Relaxed structures: InGa3O6

The amount of Si in InGa3O6 was varied, by putting it in place of one Ga atom (site 1 of 3) in cells of 30 and 20 atoms. In each cell the atoms and the lattice relaxed.

Si substituting for Ga (site 1 of 3) in InGa3O6 (Cm), 11.1% Si, relaxed in PBEsol:
30
Lattice="-5.7675 4.6915 0.4222 5.7735 4.7001 -0.4356 1.7009 -3.1202 -6.502" pbc="T T T"
O 3.245 3.129 -5.662
O 3.176 -0.163 -5.579
Ga 5.954 1.605 -5.639
Ga 0.175 3.135 -5.31
Ga 0.2 -0.02 -5.189
O -2.584 1.749 -5.148
O 1.041 4.706 -4.858
O 1.04 1.575 -4.815
O 1.165 -1.563 -4.729
Ga 2.916 1.569 -4.606
Ga 2.914 4.705 -4.619
Si -2.834 3.139 -4.092
O 4.846 1.565 -4.009
O -0.975 3.151 -3.696
O -0.925 0.004 -3.591
O 2.883 3.16 -3.144
O -2.86 1.762 -2.762
Ga 4.738 3.139 -2.82
O -2.88 4.494 -2.763
Ga -0.961 1.596 -2.512
Ga -0.994 4.693 -2.438
O 0.552 1.57 -1.565
O 0.554 4.683 -1.53
O 0.513 7.838 -1.479
In 1.946 3.119 -1.179
In 1.953 6.274 -1.226
In -3.837 4.689 -0.754
O 3.458 4.7 -0.788
O -2.258 6.23 -0.489
O -2.331 3.139 -0.303

Si substituting for Ga (site 1 of 3) in InGa3O6 (Cm), 16.7% Si, relaxed in PBEsol:
20
Lattice="-5.8143 1.5551 0.4555 0.0013 6.2229 0.0074 1.7452 -3.1187 -6.4926" pbc="T T T"
Ga 0.209 -0.026 -5.252
O -2.629 -1.387 -5.142
O -2.596 1.367 -5.141
Ga 0.251 3.128 -5.117
O 1.101 1.532 -4.793
O 1.197 -1.542 -4.713
Ga -2.842 3.097 -4.233
Si -2.841 -0.009 -4.052
O -0.972 -0.029 -3.681
O -0.967 3.125 -3.571
O -2.876 1.346 -2.746
O -2.89 4.877 -2.728
Ga -1 1.531 -2.424
Ga -1.014 4.672 -2.363
O -5.188 3.107 -1.213
O -5.285 6.231 -0.975
In -3.842 1.561 -0.752
In -3.845 4.667 -0.742
O -2.242 3.102 -0.467
O -2.407 6.241 -0.194
